Relaxed structures: K2YScTe4

In K2YScTe4, a fraction x of the K atoms was replaced by Na. Every composition used one cell of 8 atoms with 2 of these sites, and the atoms and the lattice relaxed.

K2YScTe4 (P2/m), relaxed in PBEsol+D3(BJ)-ATM (our DFT code):
{"group": "P2/m", "cell": {"a": 7.378, "b": 4.263, "c": 8.311, "beta": 107.22}, "sites": [["K", "1a", 0, 0, 0], ["K", "1e", 0.5, 0.5, 0], ["Sc", "1g", 0.5, 0, 0.5], ["Te", "2m", 0.248, 0, 0.7121], ["Te", "2n", 0.2749, 0.5, 0.2938], ["Y", "1f", 0, 0.5, 0.5]]}

K2YScTe4 (P2/m), relaxed in LDA (SIESTA):
{"group": "P2/m", "cell": {"a": 7.408, "b": 4.282, "c": 8.328, "beta": 107.27}, "sites": [["K", "1a", 0, 0, 0], ["K", "1e", 0.5, 0.5, 0], ["Sc", "1g", 0.5, 0, 0.5], ["Te", "2m", 0.2472, 0, 0.711], ["Te", "2n", 0.2748, 0.5, 0.2947], ["Y", "1f", 0, 0.5, 0.5]]}

KNaYScTe4 (P2/m), relaxed in PBEsol (VASP):
{"group": "P2/m", "cell": {"a": 7.455, "b": 4.311, "c": 8.235, "beta": 107.63}, "sites": [["K", "1e", 0.5, 0.5, 0], ["Na", "1a", 0, 0, 0], ["Sc", "1g", 0.5, 0, 0.5], ["Te", "2m", 0.2452, 0, 0.7141], ["Te", "2n", 0.2694, 0.5, 0.2884], ["Y", "1f", 0, 0.5, 0.5]]}

KNaYScTe4 (P2/m), relaxed in PBEsol+D3(BJ)-ATM (our DFT code):
{"group": "P2/m", "cell": {"a": 7.339, "b": 4.246, "c": 8.059, "beta": 107.76}, "sites": [["K", "1e", 0.5, 0.5, 0], ["Na", "1a", 0, 0, 0], ["Sc", "1g", 0.5, 0, 0.5], ["Te", "2m", 0.2465, 0, 0.7191], ["Te", "2n", 0.2671, 0.5, 0.2831], ["Y", "1f", 0, 0.5, 0.5]]}

KNaYScTe4 (P2/m), relaxed in LDA (SIESTA):
{"group": "P2/m", "cell": {"a": 7.37, "b": 4.263, "c": 8.099, "beta": 107.7}, "sites": [["K", "1e", 0.5, 0.5, 0], ["Na", "1a", 0, 0, 0], ["Sc", "1g", 0.5, 0, 0.5], ["Te", "2m", 0.2458, 0, 0.7175], ["Te", "2n", 0.268, 0.5, 0.2852], ["Y", "1f", 0, 0.5, 0.5]]}

Na2YScTe4 (P2/m), relaxed in PBEsol+D3(BJ)-ATM (our DFT code):
{"group": "P2/m", "cell": {"a": 7.287, "b": 4.211, "c": 7.655, "beta": 108.5}, "sites": [["Na", "1a", 0, 0, 0], ["Na", "1e", 0.5, 0.5, 0], ["Sc", "1g", 0.5, 0, 0.5], ["Te", "2m", 0.2557, 0, 0.7359], ["Te", "2n", 0.2671, 0.5, 0.2707], ["Y", "1f", 0, 0.5, 0.5]]}
